Computed properties of Sc3Zn (I4/mmm)

This crystal was derived from Sc3Ga (I4/mmm) by replacing Ga by Zn.

Our DFT code relaxed the cell in PBEsol, with our DFT code's soft PAW datasets, plane waves to 420 eV, Gaussian smearing of 0.1 eV. A copy was also relaxed with the hybrid HSE06 (our DFT code).

Computing times, on virtual CPUs of a shared Intel Xeon server
Method | k-points | One run
PBEsol (our DFT code) | 9×9×9 | 47 s on 1 CPU
r2SCAN (our DFT code) | 9×9×9 | 49 s on 1 CPU
OFR2 (VASP) | 9×9×9 | not given
HSE06 (our DFT code) | 7×7×7 | 87 s on 2 CPUs
One run is the wall time to compute the 4-atom cell from scratch, at fixed geometry with those k-points, plus any analysis of its bands, orbitals and charges, which differs between methods.

A machine-learned potential finds that this structure, once disturbed, distorts and gains at least 109 meV per atom. The plasma energy is the unscreened one, from the bands' slopes on the Fermi surface, which was sampled on a fine grid of its own, and not on the k-mesh. It is not the plasmon's energy, which is shifted by transitions between bands. Among metals that have been measured, Drude fits to optical data mostly come within 10% of such values for simple and noble metals. They are up to about 40% lower for transition metals and their compounds, and lower still for strongly correlated ones. The mean over directions is a root mean square. The product ρλ of resistivity and mean free path follows from the Fermi surface alone, which was sampled on a fine grid of its own, and not on the k-mesh. It assumes one mean free path λ for all electrons, and gives neither ρ nor λ by itself. The smaller it is, the less resistivity a thin film's or wire's surfaces add. As a guide to real films it is rough: among metals that have been measured, fits to resistivity against thickness match it for some, and are larger for most, at times tenfold. The mean over directions is a harmonic one. HSE06 tends to make a metal's bands too wide and its moments too large, so a GGA is often nearer to measurement.

The crystal is tetragonal (I4/mmm). Its primitive cell in fractional coordinates:
a, b, c = 4.295, 4.295, 5.361 Å; α, β, γ = 113.61°, 113.61°, 90°
Sc 0 0 0
Sc 0.75 0.25 0.5
Sc 0.25 0.75 0.5
Zn 0.5 0.5 0

Formation energy (eV/atom): PBEsol gives −0.062, HSE06 gives −0.061
Volume per atom (Å³): PBEsol gives 20.37, HSE06 gives 22.06
Drude plasma energy (mean over directions), in eV: PBEsol gives 3.24
Resistivity times mean free path, ρλ (mean over directions), in 10⁻¹⁶ Ω m²: PBEsol gives 10.9

It has no band gap in PBEsol, and the states at the Fermi level are mainly Sc d. It has none in HSE06 either. r2SCAN in our DFT code disagrees on the resistivity times mean free path, ρλ (mean over directions), giving 13.9 × 10⁻¹⁶ Ω m².

At 0 K, PBEsol finds it unstable against strain.